Relaxed structures: TiCo3

In TiCo3, one Co atom in 24 was replaced by Rh or Pt. All runs used one cell of 32 atoms, in which the atoms and the lattice relaxed.

Rh substituting for Co in TiCo3 (Pm-3m), 1 in 24, spin-polarized, relaxed in PBEsol:
{"group": "P4/mmm", "cell": {"a": 7.081, "c": 7.088}, "sites": [["Co", "1b", 0, 0, 0.5], ["Co", "1c", 0.5, 0.5, 0], ["Co", "1d", 0.5, 0.5, 0.5], ["Co", "2e", 0, 0.5, 0.5], ["Co", "2f", 0, 0.5, 0], ["Co", "8s", 0, 0.2542, 0.254], ["Co", "8t", 0.2505, 0.5, 0.2509], ["Rh", "1a", 0, 0, 0], ["Ti", "4j", 0.2539, 0.2539, 0], ["Ti", "4k", 0.2506, 0.2506, 0.5]]}

Rh substituting for Co in TiCo3 (Pm-3m), 1 in 24, spin-polarized, relaxed in r2SCAN (doubtful):
{"group": "P4/mmm", "cell": {"a": 7.147, "c": 7.332}, "sites": [["Co", "1b", 0, 0, 0.5], ["Co", "1c", 0.5, 0.5, 0], ["Co", "1d", 0.5, 0.5, 0.5], ["Co", "2e", 0, 0.5, 0.5], ["Co", "2f", 0, 0.5, 0], ["Co", "8s", 0, 0.2548, 0.2551], ["Co", "8t", 0.2517, 0.5, 0.2514], ["Rh", "1a", 0, 0, 0], ["Ti", "4j", 0.2531, 0.2531, 0], ["Ti", "4k", 0.2519, 0.2519, 0.5]]}

Pt substituting for Co in TiCo3 (Pm-3m), 1 in 24, spin-polarized, relaxed in PBEsol:
{"group": "P4/mmm", "cell": {"a": 7.103, "c": 7.07}, "sites": [["Co", "1b", 0, 0, 0.5], ["Co", "1c", 0.5, 0.5, 0], ["Co", "1d", 0.5, 0.5, 0.5], ["Co", "2e", 0, 0.5, 0.5], ["Co", "2f", 0, 0.5, 0], ["Co", "8s", 0, 0.255, 0.2543], ["Co", "8t", 0.2505, 0.5, 0.2515], ["Pt", "1a", 0, 0, 0], ["Ti", "4j", 0.257, 0.257, 0], ["Ti", "4k", 0.2503, 0.2503, 0.5]]}

Pt substituting for Co in TiCo3 (Pm-3m), 1 in 24, spin-polarized, relaxed in r2SCAN (doubtful):
{"group": "P4/mmm", "cell": {"a": 7.175, "c": 7.289}, "sites": [["Co", "1b", 0, 0, 0.5], ["Co", "1c", 0.5, 0.5, 0], ["Co", "1d", 0.5, 0.5, 0.5], ["Co", "2e", 0, 0.5, 0.5], ["Co", "2f", 0, 0.5, 0], ["Co", "8s", 0, 0.2564, 0.2541], ["Co", "8t", 0.2523, 0.5, 0.2534], ["Pt", "1a", 0, 0, 0], ["Ti", "4j", 0.257, 0.257, 0], ["Ti", "4k", 0.2491, 0.2491, 0.5]]}
